Tetragonal CoPd4Zn from first principles

This crystal was derived from CoPt4Zn (P4/mmm) by replacing Pt by Pd.

How was it computed?
We optimised the atoms and lattice with plane-wave PBEsol in VASP, keeping the symmetry. We then ran the hybrid HSE06 (our DFT code) on the result.

Computing times, on virtual CPUs of a shared AMD EPYC server
Method | k-points | One run
PBEsol (VASP) | 15×15×4 | not given
SCAN+rVV10 (VASP) | 15×15×4 | not given
r2SCAN (our DFT code) | 15×15×4 | 91 s on 1 CPU
HSE06 (our DFT code) | 12×12×3 | 41 s on 8 CPUs
HISS (our DFT code) | 12×12×3 | 50 s on 8 CPUs
PBEsol+DMFT (w2dynamics) | 18×18×4 | not given
One run is the wall time to compute the 6-atom cell from scratch, at fixed geometry with those k-points, plus any analysis of its bands, orbitals and charges, which differs between methods. DMFT's k-points and times are for primitive cells, which can have fewer atoms, and one run covers its bands and all the iterations of its loop.

The anisotropy is the energy with the spins across an axis, as a mean over such directions, less that with them along it. Here that axis is the crystal's main axis of symmetry. It is the spin-orbit part alone, with no dipolar or shape energy, for a perfectly ordered crystal at 0 K, from the magnetic force theorem on a finer k-mesh than the one listed (in the first method, 23×23×6). In tests on 17 metals, PBEsol gave the measured sign for 16, but came within a factor of two for only 10. HSE06 tends to make a metal's bands too wide and its moments too large, so a GGA is often nearer to measurement. Bulk CoPd4Zn was computed with parallel spins. At its relaxed geometry under PBEsol, the lower of two antiparallel starts ends within 15 meV per magnetic atom, so the true order is left open.

Where are the atoms?
data_CoPd4Zn
_symmetry_space_group_name_H-M 'P4/mmm'
_symmetry_Int_Tables_number 123
_cell_length_a 2.756
_cell_length_b 2.756
_cell_length_c 10.786
_cell_angle_alpha 90
_cell_angle_beta 90
_cell_angle_gamma 90
loop_
_atom_site_label
_atom_site_fract_x
_atom_site_fract_y
_atom_site_fract_z
Co1 0 0 0
Zn1 0.5 0.5 0.5
Pd1 0 0 0.3403
Pd2 0.5 0.5 0.1558

What does the calculation predict?
Method | Formation energy (eV/atom) | Spin moment per atom (μB) | Volume per atom (Å³) | Magnetocrystalline anisotropy (positive for an easy axis), in meV/atom
PBEsol | −0.193 | 0.45 | 13.65 | −0.061
HSE06 | n/a | 0.48 | n/a | n/a

It has no band gap in PBEsol, and the states at the Fermi level are mainly Pd d and Co d. It has none in HSE06 or HISS either. rVV10 in our DFT code disagrees on the volume per atom, giving 14.68 Å³. Dynamical mean-field theory (PBEsol+DMFT in w2dynamics; U = 7.3 eV and J = 0.88 eV on Co d; U = 5.1 eV and J = 0.7 eV on Pd d) describes the paramagnet at 600 K. Such results depend on U and J. The paramagnet is a bad metal, in which d electrons of Co scatter too strongly to form quasiparticles, so it has no mass enhancement. It has unscreened d moments of up to 1.9 μB.

What is known of its stability?
At 0 K, PBEsol finds no imaginary vibration at the zone centre, though the machine-learned potential PET-OMat-S finds it unstable, with imaginary vibration in a supercell of 24 atoms (down to 62i cm⁻¹).